Crystal record: Ru7Cu (Fm-3m)

This crystal was derived from Pt7Cu (Fm-3m) by replacing Pt by Ru.

How was it computed?
Structure relaxed by r2SCAN in the program VASP. Also run on that structure: RPA@r2SCAN (VASP). Relaxed separately: the machine-learned potential MACE-MPA-0.

Computing times, on virtual CPUs of a shared Intel Xeon server
Method | k-points | One run
r2SCAN (VASP) | 8×8×8 | not given
RPA@r2SCAN (VASP) | n/a | not given
MACE-MPA-0 | n/a | under 1 s on 1 CPU
PBEsol+DMFT (w2dynamics) | 14×14×14 | 23 min on 8 CPUs
One run is the wall time to compute the 8-atom cell from scratch, at fixed geometry with those k-points, plus any analysis of its bands, orbitals and charges, which differs between methods. The RPA's time for a cell covers about twenty starts of its program, on the primitive cell and several k-meshes, which count as one run. DMFT's k-points and times are for primitive cells, which can have fewer atoms, and one run covers its bands and all the iterations of its loop.

The RPA's numerical error is about 5 meV per atom in a crystal with a clear gap and 15 in one without, or at times three times that, so it doesn't resolve smaller differences. The density of states is a broadened average over interpolated bands, and can be 20% or more from the value at the Fermi level itself.

Where are the atoms?
data_Ru7Cu
_symmetry_space_group_name_H-M 'Fm-3m'
_symmetry_Int_Tables_number 225
_cell_length_a 7.548
_cell_length_b 7.548
_cell_length_c 7.548
_cell_angle_alpha 90
_cell_angle_beta 90
_cell_angle_gamma 90
loop_
_atom_site_label
_atom_site_fract_x
_atom_site_fract_y
_atom_site_fract_z
Cu1 0 0 0.5
Ru1 0 0 0
Ru2 0 0.25 0.25

What is known of its stability?
At 0 K, MACE-MPA-0 finds no imaginary vibration in a supercell of 64 atoms. In r2SCAN it is unstable against its elements.

What does the calculation predict?
Formation energy (eV/atom): r2SCAN gives 0.264, RPA@r2SCAN gives 0.264, MACE-MPA-0 gives 0.264
Volume per atom (Å³): r2SCAN gives 13.44, MACE-MPA-0 gives 13.76
Bulk modulus (GPa): MACE-MPA-0 gives 287
Density of states at E_F (states/eV per atom): r2SCAN gives 1.25

It has no band gap in r2SCAN, and the states at the Fermi level are mainly Ru d. Dynamical mean-field theory (PBEsol+DMFT in w2dynamics; U = 9.4 eV and J = 0.98 eV on Cu d; U = 4.7 eV and J = 0.62 eV on Ru d) describes the paramagnet at 600 K. Such results depend on U and J. The paramagnet is a Fermi liquid. It has a mass enhancement of 1.3 and no large unscreened d moment.